Relaxed structures: In2Si2S3O3

A uniaxial stress strained In2Si2S3O3 along [001]. Positive strain is tensile. Indices refer to the conventional cell of the ordered crystal (P1). The atoms and the rest of the lattice relaxed, so that the only stress is the imposed one.

In2Si2S3O3 (P1), relaxed in HSE06:
10
Lattice="-0.5668 5.892 -0.1255 -0.249 -3.0754 4.8184 6.152 0.0011 -0.0022" pbc="T T T"
S 1.335 2.063 0.199
O 4.782 0.768 1.276
In 5.464 2.839 1.64
S 1.549 -0.953 1.772
In -0.351 -0.029 3.108
O 4.185 3.632 3.211
O 0.421 2.043 3.326
S 3.872 0.756 4.521
Si 1.108 2.842 4.566
Si 4.067 -2.946 4.651

In2Si2S3O3 (P1), -2% uniaxial strain along [001], relaxed in HSE06:
10
Lattice="-0.5393 5.9328 -0.1277 -0.2523 -3.0994 4.838 6.0293 0.0176 -0.0018" pbc="T T T"
S 1.323 2.067 0.199
O 4.687 0.792 1.282
In 5.354 2.871 1.646
S 1.53 -0.97 1.769
In -0.34 -0.027 3.117
O 4.107 3.675 3.227
O 0.422 2.051 3.335
S 3.787 0.79 4.544
Si 1.084 2.855 4.585
Si 3.982 -2.949 4.675

In2Si2S3O3 (P1), -2% uniaxial strain along [001], relaxed in PBEsol:
10
Lattice="-0.54 5.9085 -0.1039 -0.2538 -3.0678 4.8225 6.0113 0.0149 -0.0062" pbc="T T T"
S 1.339 2.07 0.221
O 4.667 0.79 1.289
In 5.345 2.875 1.637
S 1.552 -0.971 1.785
In 5.658 -0.027 3.113
O 4.09 3.706 3.219
O 0.411 2.043 3.339
S 3.74 0.798 4.528
Si 1.074 2.856 4.596
Si 3.969 -2.915 4.651

In2Si2S3O3 (P1), -2% uniaxial strain along [001], relaxed in r2SCAN:
10
Lattice="-0.5435 5.93 -0.1111 -0.2659 -3.0856 4.8317 6.0263 0.0126 -0.0222" pbc="T T T"
S 1.327 2.061 0.216
O 4.679 0.789 1.265
In 5.346 2.872 1.631
S 1.544 -0.968 1.776
In 5.67 -0.023 3.095
O 4.09 3.697 3.214
O 0.402 2.053 3.347
S 3.757 0.803 4.519
Si 3.963 -2.934 4.644
Si 1.068 2.861 4.595

In2Si2S3O3 (P1), -1% uniaxial strain along [001], relaxed in HSE06:
10
Lattice="-0.5529 5.9117 -0.1258 -0.2503 -3.0864 4.8277 6.0908 0.0096 -0.0015" pbc="T T T"
S 1.329 2.064 0.2
O 4.734 0.78 1.28
In 5.41 2.855 1.644
S 1.539 -0.962 1.771
In -0.345 -0.028 3.112
O 4.147 3.654 3.22
O 0.422 2.047 3.331
S 3.83 0.774 4.534
Si 1.097 2.848 4.576
Si 4.025 -2.946 4.663

In2Si2S3O3 (P1), -1% uniaxial strain along [001], relaxed in PBEsol:
10
Lattice="-0.5529 5.8877 -0.103 -0.2498 -3.0555 4.8139 6.0727 0.0078 -0.0029" pbc="T T T"
S 1.344 2.069 0.219
O 4.714 0.779 1.29
In 5.402 2.859 1.639
S 1.561 -0.962 1.786
In 5.715 -0.034 3.112
O 4.131 3.684 3.216
O 0.415 2.039 3.335
S 3.787 0.782 4.523
Si 4.013 -2.913 4.644
Si 1.089 2.85 4.587

In2Si2S3O3 (P1), -1% uniaxial strain along [001], relaxed in r2SCAN:
10
Lattice="-0.5568 5.9093 -0.1098 -0.2632 -3.0732 4.8223 6.0878 0.0049 -0.0209" pbc="T T T"
S 1.333 2.058 0.216
O 4.726 0.777 1.263
In 5.402 2.857 1.63
S 1.553 -0.959 1.777
In 5.726 -0.032 3.092
O 4.13 3.677 3.209
O 0.403 2.048 3.343
S 3.801 0.787 4.51
Si 4.007 -2.932 4.634
Si 1.082 2.855 4.586

In2Si2S3O3 (P1), +1% uniaxial strain along [001], relaxed in HSE06:
10
Lattice="-0.5796 5.8724 -0.1239 -0.2447 -3.0631 4.81 6.2139 -0.0062 0.0017" pbc="T T T"
S 1.342 2.061 0.198
O 4.83 0.757 1.278
In 5.523 2.824 1.643
S 1.557 -0.945 1.772
In 5.858 -0.037 3.106
O 4.227 3.613 3.21
O 0.425 2.039 3.322
S 3.92 0.742 4.519
Si 4.113 -2.942 4.645
Si 1.123 2.836 4.559

In2Si2S3O3 (P1), +1% uniaxial strain along [001], relaxed in PBEsol:
10
Lattice="-0.5791 5.8475 -0.1014 -0.2413 -3.0317 4.7975 6.1954 -0.0075 0.0043" pbc="T T T"
S 1.357 2.066 0.216
O 4.809 0.756 1.292
In 5.517 2.827 1.642
S 1.578 -0.945 1.787
In 5.829 -0.051 3.111
O 4.215 3.64 3.21
O 0.421 2.031 3.327
S 3.881 0.749 4.517
Si 4.103 -2.909 4.632
Si 1.12 2.838 4.57

In2Si2S3O3 (P1), +1% uniaxial strain along [001], relaxed in r2SCAN:
10
Lattice="-0.583 5.8702 -0.1086 -0.2552 -3.0503 4.8059 6.2108 -0.0104 -0.0146" pbc="T T T"
S 1.345 2.055 0.212
O 4.822 0.755 1.265
In 5.518 2.825 1.633
S 1.571 -0.942 1.778
In 5.839 -0.05 3.089
O 4.214 3.634 3.202
O 0.408 2.039 3.334
S 3.894 0.755 4.503
Si 4.097 -2.928 4.621
Si 1.111 2.842 4.568

In2Si2S3O3 (P1), +2% uniaxial strain along [001], relaxed in HSE06:
10
Lattice="-0.5924 5.8535 -0.1223 -0.2405 -3.0512 4.8018 6.2754 -0.0137 0.0056" pbc="T T T"
S 1.349 2.058 0.197
O 4.877 0.747 1.28
In 5.581 2.809 1.645
S 1.565 -0.938 1.772
In 5.915 -0.046 3.106
O 4.27 3.594 3.208
O 0.428 2.035 3.318
S 3.967 0.728 4.517
Si 4.158 -2.939 4.64
Si 1.138 2.829 4.55

In2Si2S3O3 (P1), +2% uniaxial strain along [001], relaxed in PBEsol:
10
Lattice="-0.5927 5.8279 -0.1007 -0.2371 -3.02 4.7897 6.2568 -0.0158 0.0076" pbc="T T T"
S 1.363 2.065 0.214
O 4.856 0.745 1.294
In 5.575 2.81 1.643
S 1.586 -0.936 1.787
In 5.885 -0.06 3.111
O 4.257 3.618 3.207
O 0.424 2.026 3.323
S 3.928 0.732 4.514
Si 4.148 -2.907 4.626
Si 1.134 2.832 4.561

In2Si2S3O3 (P1), +2% uniaxial strain along [001], relaxed in r2SCAN:
10
Lattice="-0.596 5.8513 -0.1077 -0.251 -3.039 4.798 6.2723 -0.0182 -0.0111" pbc="T T T"
S 1.352 2.053 0.21
O 4.869 0.745 1.266
In 5.576 2.81 1.635
S 1.58 -0.934 1.778
In 5.896 -0.058 3.089
O 4.257 3.614 3.2
O 0.411 2.035 3.33
S 3.941 0.74 4.501
Si 4.142 -2.926 4.616
Si 1.125 2.835 4.56

In2Si2S3O3 (P1), +2% uniaxial strain along [001], other dimensions held, relaxed in HSE06:
10
Lattice="-0.5774 5.8909 -0.1234 -0.2512 -3.0729 4.8184 6.2755 0.0021 0.0019" pbc="T T T"
S 1.347 2.066 0.196
O 4.88 0.768 1.28
In 5.577 2.84 1.652
S 1.552 -0.947 1.766
In -0.35 -0.02 3.112
O 4.274 3.618 3.221
O 0.437 2.053 3.326
S 3.976 0.75 4.529
Si 1.14 2.848 4.564
Si 4.151 -2.947 4.658

In2Si2S3O3 (P1), +2% uniaxial strain along [001], other dimensions held, relaxed in PBEsol:
10
Lattice="-0.5776 5.867 -0.1019 -0.251 -3.0431 4.8052 6.2568 -0.0001 -0.0002" pbc="T T T"
S 1.364 2.072 0.211
O 4.859 0.767 1.289
In 5.575 2.842 1.644
S 1.573 -0.945 1.783
In 5.886 -0.039 3.113
O 4.261 3.648 3.215
O 0.428 2.041 3.331
S 3.93 0.756 4.522
Si 4.138 -2.914 4.638
Si 1.133 2.848 4.574

In2Si2S3O3 (P1), +2% uniaxial strain along [001], other dimensions held, relaxed in r2SCAN:
10
Lattice="-0.5807 5.8889 -0.1072 -0.2637 -3.0598 4.8137 6.2724 -0.0022 -0.0173" pbc="T T T"
S 1.352 2.06 0.207
O 4.871 0.767 1.264
In 5.575 2.842 1.639
S 1.567 -0.943 1.773
In 5.9 -0.034 3.094
O 4.261 3.643 3.211
O 0.418 2.051 3.339
S 3.945 0.765 4.512
Si 4.133 -2.93 4.63
Si 1.125 2.854 4.574
